Relaxed structures: HfCo2

Superlattices of HfCo2 and ZrCo2 were built with (001) interfaces. Each has n planes of Hf and then n of Zr, and n was varied. Each stands free: its atoms and lattice relaxed, so the two kinds of layer share one in-plane lattice. The two pure crystals are given unstrained, in the same structure.

HfCo2 (Fd-3m), relaxed in r2SCAN (VASP):
{"group": "Fd-3m", "origin": 2, "cell": {"a": 6.789}, "sites": [["Co", "16c", 0, 0, 0], ["Hf", "8b", 0.125, 0.125, 0.625]]}

HfCo2 (Fd-3m), relaxed in PBEsol (GPAW):
{"group": "Fd-3m", "origin": 2, "cell": {"a": 6.783}, "sites": [["Co", "16c", 0, 0, 0], ["Hf", "8b", 0.125, 0.125, 0.625]]}

HfCo2 (Fd-3m), relaxed in TPSS (VASP):
{"group": "Fd-3m", "origin": 2, "cell": {"a": 6.793}, "sites": [["Co", "16c", 0, 0, 0], ["Hf", "8b", 0.125, 0.125, 0.625]]}

HfCo2 (Fd-3m), relaxed in vdW-DF2 (SIESTA):
{"group": "Fd-3m", "origin": 2, "cell": {"a": 6.995}, "sites": [["Co", "16c", 0, 0, 0], ["Hf", "8b", 0.125, 0.125, 0.625]]}

HfZrCo4 (F-43m), 1 + 1 superlattice, relaxed in PBEsol (GPAW):
{"group": "F-43m", "cell": {"a": 6.797}, "sites": [["Co", "16e", 0.1246, 0.1246, 0.6246], ["Hf", "4c", 0.25, 0.25, 0.25], ["Zr", "4a", 0, 0, 0]]}

HfZrCo4 (F-43m), 1 + 1 superlattice, relaxed in LDA (Quantum ESPRESSO):
{"group": "F-43m", "cell": {"a": 6.712}, "sites": [["Co", "16e", 0.1246, 0.1246, 0.6246], ["Hf", "4c", 0.25, 0.25, 0.25], ["Zr", "4a", 0, 0, 0]]}

HfZrCo4 (F-43m), 1 + 1 superlattice, relaxed in TPSS (VASP):
{"group": "F-43m", "cell": {"a": 6.816}, "sites": [["Co", "16e", 0.1246, 0.1246, 0.6246], ["Hf", "4c", 0.25, 0.25, 0.25], ["Zr", "4a", 0, 0, 0]]}

HfZrCo4 (F-43m), 1 + 1 superlattice, relaxed in vdW-DF2 (SIESTA):
{"group": "F-43m", "cell": {"a": 7.016}, "sites": [["Co", "16e", 0.1246, 0.1246, 0.3754], ["Hf", "4d", 0.25, 0.25, 0.75], ["Zr", "4a", 0, 0, 0]]}
